Relaxed structures: PtNiGe2

A uniaxial stress strained PtNiGe2 along [001]. Positive strain is tensile. Indices refer to the conventional cell of the ordered crystal (Pmn21). The atoms and the rest of the lattice relaxed, so that the only stress is the imposed one.

PtNiGe2 (Pmn21), +1% uniaxial strain along [001], relaxed in PBE (VASP):
{"group": "Pmn2_1", "cell": {"a": 3.638, "b": 5.561, "c": 6.124}, "sites": [["Ge", "2a", 0, 0.4299, 0.0899], ["Ge", "2a", 0, 0.9438, 0.4112], ["Ni", "2a", 0, 0.7493, 0.8077], ["Pt", "2a", 0, 0.2558, 0.6912]]}

PtNiGe2 (Pmn21), +2% uniaxial strain along [001], relaxed in PBE (VASP):
{"group": "Pmn2_1", "cell": {"a": 3.63, "b": 5.539, "c": 6.185}, "sites": [["Ge", "2a", 0, 0.4301, 0.0887], ["Ge", "2a", 0, 0.9461, 0.4114], ["Ni", "2a", 0, 0.7489, 0.8072], ["Pt", "2a", 0, 0.2552, 0.6928]]}

PtNiGe2 (Pmn21), +3% uniaxial strain along [001], relaxed in PBE (VASP):
{"group": "Pmn2_1", "cell": {"a": 3.623, "b": 5.518, "c": 6.245}, "sites": [["Ge", "2a", 0, 0.4304, 0.0875], ["Ge", "2a", 0, 0.9485, 0.4115], ["Ni", "2a", 0, 0.7483, 0.8066], ["Pt", "2a", 0, 0.2546, 0.6944]]}

PtNiGe2 (Pmn21), +3% uniaxial strain along [001], other dimensions held, relaxed in PBE (VASP):
{"group": "Pmn2_1", "cell": {"a": 3.65, "b": 5.578, "c": 6.245}, "sites": [["Ge", "2a", 0, 0.4327, 0.0883], ["Ge", "2a", 0, 0.9489, 0.411], ["Ni", "2a", 0, 0.747, 0.806], ["Pt", "2a", 0, 0.2533, 0.6947]]}
